Crystal record: Ti3Cr2C2N3 (R3m)

The starting structure is that of TiN (Fm-3m), with 2/5 of the Ti replaced by Cr and 2/5 of the N replaced by C in one ordered arrangement.

Method
PBEsol: plane-wave DFT (VASP), gave the structure
MACE-MPA-0: machine-learned potential, relaxed for itself
r2SCAN: meta-GGA DFT (VASP), at the PBEsol geometry

Computing times, on virtual CPUs of a shared Intel Xeon server
Method | k-points | One run
PBEsol (VASP) | 12×12×12 | not given
r2SCAN (VASP) | 12×12×12 | not given
r2SCAN-L (VASP) | 12×12×12 | not given
SCAN+rVV10 (VASP) | 12×12×12 | not given
MACE-MPA-0 | n/a | under 1 s on 1 CPU
PBEsol+DMFT (w2dynamics) | 14×14×14 | 27 min on 16 CPUs
One run is the wall time to compute the 10-atom cell from scratch, at fixed geometry with those k-points, plus any analysis of its bands, orbitals and charges, which differs between methods. DMFT's k-points and times are for primitive cells, which can have fewer atoms, and one run covers its bands and all the iterations of its loop.

A machine-learned potential finds that this structure, once disturbed, distorts and gains at least 10 meV per atom. The formation energy's elemental references include diamond-cubic C. The density of states is a broadened average over interpolated bands, and can be 20% or more from the value at the Fermi level itself. The spins were started parallel, and another order may lie lower.

Structure
The crystal is trigonal (R3m). Its primitive cell in JSON:
{"lattice_angstrom": [[1.4861, 2.574, 0.0], [-1.4861, 2.574, 0.0], [0.0, -1.716, 11.9344]], "species": ["C", "C", "N", "N", "N", "Ti", "Ti", "Ti", "Cr", "Cr"], "fractional": [[0.9047, 0.9047, 0.7141], [0.5003, 0.5003, 0.5009], [0.3024, 0.3024, 0.9073], [0.0978, 0.0978, 0.2933], [0.6976, 0.6976, 0.0928], [0.202, 0.202, 0.6059], [0.7997, 0.7997, 0.3991], [0.3966, 0.3966, 0.1899], [0.9987, 0.9987, 0.996], [0.6003, 0.6003, 0.8008]]}

Properties
Property | PBEsol | MACE-MPA-0 | r2SCAN
Formation energy (eV/atom) | −1.016 | −0.944 | n/a
Spin moment per atom (μB) | 0.38 | n/a | 0.47
Volume per atom (Å³) | 9.13 | 9.33 | n/a
Density of states at E_F (states/eV per atom) | 0.52 | n/a | 0.35

It has no band gap in PBEsol, and the states at the Fermi level are mainly Cr d and Ti d. Dynamical mean-field theory (PBEsol+DMFT in w2dynamics; U = 5.7 eV and J = 0.7 eV on Cr d; U = 4.6 eV and J = 0.57 eV on Ti d; a static U of 6 eV on N p) describes the paramagnet at 600 K. Such results depend on U and J, and some true Mott insulators stay metals. The paramagnet is a bad metal, in which d electrons of Cr scatter too strongly to form quasiparticles, so it has no mass enhancement. It has unscreened d moments of up to 2.4 μB. These are doubtful, since the loop parted the Cr sites' d counts by 0.3 electrons, which may be an artefact of its fixed density.

Stability
At 0 K, MACE-MPA-0 finds it unstable against strain.